Relaxed structures: TiV2Mo

Films of TiV2Mo with (110) faces were cut to different thicknesses. Each has the bulk's composition, and bare surfaces. The in-plane lattice was held at the bulk's, and all atoms relaxed.

The (110) surface of TiV2Mo (F-43m), 4.3 Å film, relaxed in r2SCAN:
8
Lattice="6.1527 0 0 0 4.3506 0 0 0 15.1567" pbc="T T F"
Ti 3.065 2.175 6.385
Mo 1.488 0 6.598
V 4.655 0 6.632
V 0.021 2.175 6.79
V 3.097 0 8.367
V 1.578 2.175 8.524
Mo 4.564 2.175 8.559
Ti 6.142 0 8.772

The (110) surface of TiV2Mo (F-43m), 4.3 Å film, relaxed in PBEsol:
8
Lattice="6.1001 0 0 0 4.3134 0 0 0 15.1567" pbc="T T F"
Ti 3.049 2.157 6.392
Mo 1.465 0 6.614
V 4.622 0 6.659
V 0.014 2.157 6.769
V 3.064 0 8.388
V 1.571 2.157 8.498
Mo 4.515 2.157 8.543
Ti 6.099 0 8.765

The (110) surface of TiV2Mo (F-43m), 6.5 Å film, relaxed in r2SCAN:
12
Lattice="6.1527 0 0 0 4.3506 0 0 0 17.3134" pbc="T T F"
Mo 1.55 0 6.549
V 4.609 0 6.537
Ti 3.064 2.175 6.479
V 0.024 2.175 6.686
Ti 0.002 0 8.657
V 3.069 0 8.657
V 1.519 2.175 8.657
Mo 4.605 2.175 8.657
V 0.024 2.175 10.628
Mo 1.55 0 10.764
V 4.609 0 10.777
Ti 3.064 2.175 10.835

The (110) surface of TiV2Mo (F-43m), 6.5 Å film, relaxed in PBEsol:
12
Lattice="6.1001 0 0 0 4.3134 0 0 0 17.3134" pbc="T T F"
Ti 3.041 2.157 6.48
Mo 1.528 0 6.564
V 4.576 0 6.562
V 0.022 2.157 6.682
Ti 0.001 0 8.657
V 3.045 0 8.657
V 1.511 2.157 8.657
Mo 4.562 2.157 8.657
V 0.022 2.157 10.631
Mo 1.528 0 10.749
V 4.576 0 10.752
Ti 3.041 2.157 10.834

The (110) surface of TiV2Mo (F-43m), 8.6 Å film, relaxed in r2SCAN:
16
Lattice="6.1527 0 0 0 4.3506 0 0 0 19.4701" pbc="T T F"
Ti 3.073 2.175 6.449
Mo 1.55 0 6.599
V 4.623 0 6.578
V 0.023 2.175 6.737
V 3.062 0 8.621
V 1.512 2.175 8.61
Mo 4.614 2.175 8.627
Ti 0 0 8.705
Mo 1.537 0 10.843
Ti 3.076 2.175 10.766
V 6.139 2.175 10.849
V 4.589 0 10.86
V 3.1 0 12.733
V 1.547 2.175 12.892
Mo 4.626 2.175 12.871
Ti 6.15 0 13.021

The (110) surface of TiV2Mo (F-43m), 8.6 Å film, relaxed in PBEsol:
16
Lattice="6.1001 0 0 0 4.3134 0 0 0 19.4701" pbc="T T F"
Ti 3.048 2.157 6.461
Mo 1.531 0 6.617
V 4.589 0 6.607
V 0.025 2.157 6.743
V 3.037 0 8.626
V 1.504 2.157 8.617
Mo 4.568 2.157 8.635
Ti 6.097 0 8.709
Mo 1.518 0 10.835
Ti 3.047 2.157 10.761
V 6.087 2.157 10.844
V 4.554 0 10.853
V 3.075 0 12.727
V 1.539 2.157 12.863
Mo 4.581 2.157 12.853
Ti 6.098 0 13.009
